Relaxed structures: Ba2Ti13O22

In Ba2Ti13O22, every Ti atom was replaced by Fe or Hf. Each began in the structure of Ba2Ti13O22, and the atoms and the lattice relaxed within its symmetry.

Ba2Ti13O22 (Cmce), relaxed in r2SCAN+rVV10:
{"group": "Cmce", "cell": {"a": 11.61, "b": 9.956, "c": 14.043}, "sites": [["Ba", "8f", 0, 0.1674, 0.5868], ["O", "8e", 0.25, 0.0186, 0.25], ["O", "8f", 0, 0.0024, 0.2512], ["O", "8f", 0, 0.1598, 0.9062], ["O", "16g", 0.12, 0.0904, 0.4194], ["O", "16g", 0.1236, 0.0878, 0.0798], ["O", "16g", 0.1286, 0.2481, 0.7516], ["O", "16g", 0.2494, 0.1528, 0.9109], ["Ti", "4a", 0, 0, 0], ["Ti", "8d", 0.2434, 0, 0.5], ["Ti", "8f", 0, 0.1659, 0.3329], ["Ti", "16g", 0.1295, 0.0736, 0.8261], ["Ti", "16g", 0.2484, 0.172, 0.3469]]}

Ba2Fe13O22 (Cmce), spin-polarized, relaxed in PBEsol (doubtful):
{"group": "Cmce", "cell": {"a": 11.086, "b": 9.519, "c": 13.61}, "sites": [["Ba", "8f", 0, 0.1693, 0.5881], ["Fe", "4a", 0, 0, 0], ["Fe", "8d", 0.2369, 0, 0.5], ["Fe", "8f", 0, 0.1622, 0.33], ["Fe", "16g", 0.1287, 0.0675, 0.8232], ["Fe", "16g", 0.2487, 0.1758, 0.341], ["O", "8e", 0.25, 0.0183, 0.25], ["O", "8f", 0, 0.004, 0.2519], ["O", "8f", 0, 0.1542, 0.8955], ["O", "16g", 0.1212, 0.0962, 0.4137], ["O", "16g", 0.1275, 0.0862, 0.0867], ["O", "16g", 0.1301, 0.2465, 0.7544], ["O", "16g", 0.2452, 0.1534, 0.9051]]}

Ba2Fe13O22 (Cmce), spin-polarized, relaxed in r2SCAN+rVV10:
{"group": "Cmce", "cell": {"a": 11.643, "b": 10.026, "c": 13.947}, "sites": [["Ba", "8f", 0, 0.1684, 0.5882], ["Fe", "4a", 0, 0, 0], ["Fe", "8d", 0.2382, 0, 0.5], ["Fe", "8f", 0, 0.1704, 0.3367], ["Fe", "16g", 0.128, 0.06, 0.8169], ["Fe", "16g", 0.2462, 0.19, 0.3504], ["O", "8e", 0.25, 0.0386, 0.25], ["O", "8f", 0, 0.0088, 0.2594], ["O", "8f", 0, 0.1421, 0.9031], ["O", "16g", 0.1227, 0.1023, 0.424], ["O", "16g", 0.1287, 0.2394, 0.7569], ["O", "16g", 0.1309, 0.0874, 0.0803], ["O", "16g", 0.2446, 0.1391, 0.5909]]}

Ba2Hf13O22 (Cmce), relaxed in PBEsol:
{"group": "Cmce", "cell": {"a": 12.249, "b": 10.658, "c": 14.654}, "sites": [["Ba", "8f", 0, 0.1682, 0.5848], ["Hf", "4a", 0, 0, 0], ["Hf", "8d", 0.2458, 0, 0.5], ["Hf", "8f", 0, 0.1594, 0.3322], ["Hf", "16g", 0.1319, 0.0737, 0.8283], ["Hf", "16g", 0.2483, 0.1752, 0.1522], ["O", "8e", 0.25, 0.0214, 0.25], ["O", "8f", 0, 0.0027, 0.7456], ["O", "8f", 0, 0.163, 0.904], ["O", "16g", 0.1173, 0.0953, 0.0812], ["O", "16g", 0.1179, 0.0919, 0.421], ["O", "16g", 0.1251, 0.2488, 0.7508], ["O", "16g", 0.2419, 0.1535, 0.5885]]}

Ba2Hf13O22 (Cmce), relaxed in r2SCAN+rVV10:
{"group": "Cmce", "cell": {"a": 12.351, "b": 10.7, "c": 14.556}, "sites": [["Ba", "8f", 0, 0.1689, 0.5839], ["Hf", "4a", 0, 0, 0], ["Hf", "8d", 0.2469, 0, 0.5], ["Hf", "8f", 0, 0.1563, 0.331], ["Hf", "16g", 0.1328, 0.0746, 0.8291], ["Hf", "16g", 0.2475, 0.1727, 0.151], ["O", "8e", 0.25, 0.0202, 0.25], ["O", "8f", 0, 0.0043, 0.746], ["O", "8f", 0, 0.1634, 0.9024], ["O", "16g", 0.1151, 0.0955, 0.0818], ["O", "16g", 0.117, 0.0923, 0.4203], ["O", "16g", 0.1254, 0.2486, 0.2525], ["O", "16g", 0.2424, 0.156, 0.5881]]}

Ba2Hf13O22 (Cmce), held on the lattice of Ba2Ti13O22, relaxed in r2SCAN:
{"group": "Cmce", "cell": {"a": 11.644, "b": 9.981, "c": 14.082}, "sites": [["Ba", "8f", 0, 0.1674, 0.5817], ["Hf", "4a", 0, 0, 0], ["Hf", "8d", 0.2458, 0, 0.5], ["Hf", "8f", 0, 0.1533, 0.3277], ["Hf", "16g", 0.1318, 0.0821, 0.8318], ["Hf", "16g", 0.2492, 0.1686, 0.3471], ["O", "8e", 0.25, 0.0067, 0.25], ["O", "8f", 0, 0.015, 0.7471], ["O", "8f", 0, 0.1749, 0.9131], ["O", "16g", 0.1135, 0.0783, 0.4199], ["O", "16g", 0.1144, 0.0987, 0.0814], ["O", "16g", 0.1232, 0.2488, 0.2435], ["O", "16g", 0.2391, 0.163, 0.5806]]}

Ba2Hf13O22 (Cmce), held on the lattice of Ba2Ti13O22, relaxed in PBEsol:
{"group": "Cmce", "cell": {"a": 11.54, "b": 9.933, "c": 14.003}, "sites": [["Ba", "8f", 0, 0.1669, 0.5817], ["Hf", "4a", 0, 0, 0], ["Hf", "8d", 0.2463, 0, 0.5], ["Hf", "8f", 0, 0.1548, 0.328], ["Hf", "16g", 0.1301, 0.0817, 0.8316], ["Hf", "16g", 0.2482, 0.1696, 0.3468], ["O", "8e", 0.25, 0.0067, 0.25], ["O", "8f", 0, 0.0159, 0.7447], ["O", "8f", 0, 0.1766, 0.9157], ["O", "16g", 0.1136, 0.0772, 0.4207], ["O", "16g", 0.115, 0.0998, 0.0819], ["O", "16g", 0.1228, 0.2497, 0.7423], ["O", "16g", 0.2391, 0.1627, 0.5808]]}

Ba2Hf13O22 (Cmce), held on the lattice of Ba2Ti13O22, relaxed in r2SCAN+rVV10:
{"group": "Cmce", "cell": {"a": 11.614, "b": 9.956, "c": 14.037}, "sites": [["Ba", "8f", 0, 0.1674, 0.5815], ["Hf", "4a", 0, 0, 0], ["Hf", "8d", 0.246, 0, 0.5], ["Hf", "8f", 0, 0.1529, 0.3274], ["Hf", "16g", 0.1317, 0.0825, 0.832], ["Hf", "16g", 0.249, 0.1683, 0.3471], ["O", "8e", 0.25, 0.0061, 0.25], ["O", "8f", 0, 0.0158, 0.747], ["O", "8f", 0, 0.1757, 0.9136], ["O", "16g", 0.1133, 0.0775, 0.4199], ["O", "16g", 0.1142, 0.099, 0.0816], ["O", "16g", 0.123, 0.2489, 0.243], ["O", "16g", 0.239, 0.1637, 0.5801]]}
